Relaxed structures: HgInAlO4

Films of HgInAlO4 with (11-20) faces were cut to different thicknesses. Each has the bulk's composition, and bare surfaces. Indices refer to the conventional cell of the ordered crystal (R3m). The in-plane lattice was held at the bulk's, and all atoms relaxed.

The (11-20) surface of HgInAlO4 (R3m), 5.0 Å film, relaxed in PBE (Quantum ESPRESSO):
21
Lattice="9.5091 -0.0016 0 -1.174 5.6693 0 0 0 16.3477" pbc="T T F"
O 7.873 3.519 5.149
Hg 6.044 2.819 5.489
O 4.216 2.086 5.609
O 1.205 1.495 6.267
In -0.126 3.161 6.444
Al 2.809 2.277 6.568
O 2.058 3.92 6.814
Hg 6.924 0.509 8.174
In 0.827 0.609 8.174
O 3.11 1.139 8.174
O 8.523 1.726 8.174
O -0.628 4.304 8.174
O 4.332 4.853 8.174
Al 2.595 4.989 8.174
O 2.058 3.92 9.534
Al 2.809 2.277 9.78
In -0.126 3.161 9.903
O 1.205 1.495 10.08
O 4.216 2.086 10.739
Hg 6.044 2.819 10.859
O 7.873 3.519 11.198

The (11-20) surface of HgInAlO4 (R3m), 6.7 Å film, relaxed in PBE (Quantum ESPRESSO):
28
Lattice="9.5091 -0.0016 0 -1.174 5.6693 0 0 0 18.0215" pbc="T T F"
O 4.395 2.038 5.818
Hg 5.954 3.247 6.196
O 1.139 1.286 6.3
O 7.778 4.254 6.421
Al 2.852 1.941 6.68
In 0.038 3.081 6.71
O 2.173 3.599 6.823
In 0.216 0.177 7.93
Hg 6.507 0.693 8.016
O 4.193 4.764 8.037
O 8.259 1.789 8.073
O 3.148 0.904 8.166
Al 2.369 4.718 8.238
O 0.403 4.35 8.455
O 0.99 1.516 9.567
Al 2.956 1.884 9.783
O 2.561 3.739 9.855
O 7.672 4.624 9.949
O 4.78 1.929 9.985
Hg 5.92 3.528 10.005
In -0.371 3.012 10.092
O 2.761 0.764 11.198
In 0.625 0.246 11.312
Al 2.265 4.775 11.342
O 8.365 1.419 11.6
O 0.551 4.12 11.721
Hg 6.541 0.412 11.826
O 3.808 4.873 12.204

The (11-20) surface of HgInAlO4 (R3m), 8.4 Å film, relaxed in PBE (Quantum ESPRESSO):
35
Lattice="9.5091 -0.0016 0 -1.174 5.6693 0 0 0 19.6953" pbc="T T F"
O 4.31 1.793 5.737
O 7.785 3.821 5.686
Hg 6.022 2.824 5.755
O 1.125 1.244 6.327
In 0.029 3.088 6.46
Al 2.843 1.883 6.684
O 2.217 3.552 6.831
Hg 6.53 0.801 8.048
O 4.193 4.873 8.023
O 8.308 1.91 8.117
In 0.395 0.409 8.166
O 3.045 0.881 8.245
O 0.326 4.338 8.235
Al 2.389 4.706 8.224
O 1.057 1.596 9.848
Al 2.988 1.922 9.848
O 4.811 2.055 9.848
In -0.486 3.171 9.848
O 2.496 3.785 9.848
Hg 5.772 3.822 9.848
O 7.595 4.925 9.848
In 0.395 0.409 11.53
O 3.045 0.881 11.45
O 0.326 4.338 11.46
Al 2.389 4.706 11.472
Hg 6.53 0.801 11.648
O 8.308 1.91 11.578
O 4.193 4.873 11.672
O 2.217 3.552 12.865
Al 2.843 1.883 13.011
In 0.029 3.088 13.235
O 1.125 1.244 13.368
Hg 6.022 2.824 13.94
O 4.31 1.793 13.958
O 7.785 3.821 14.009
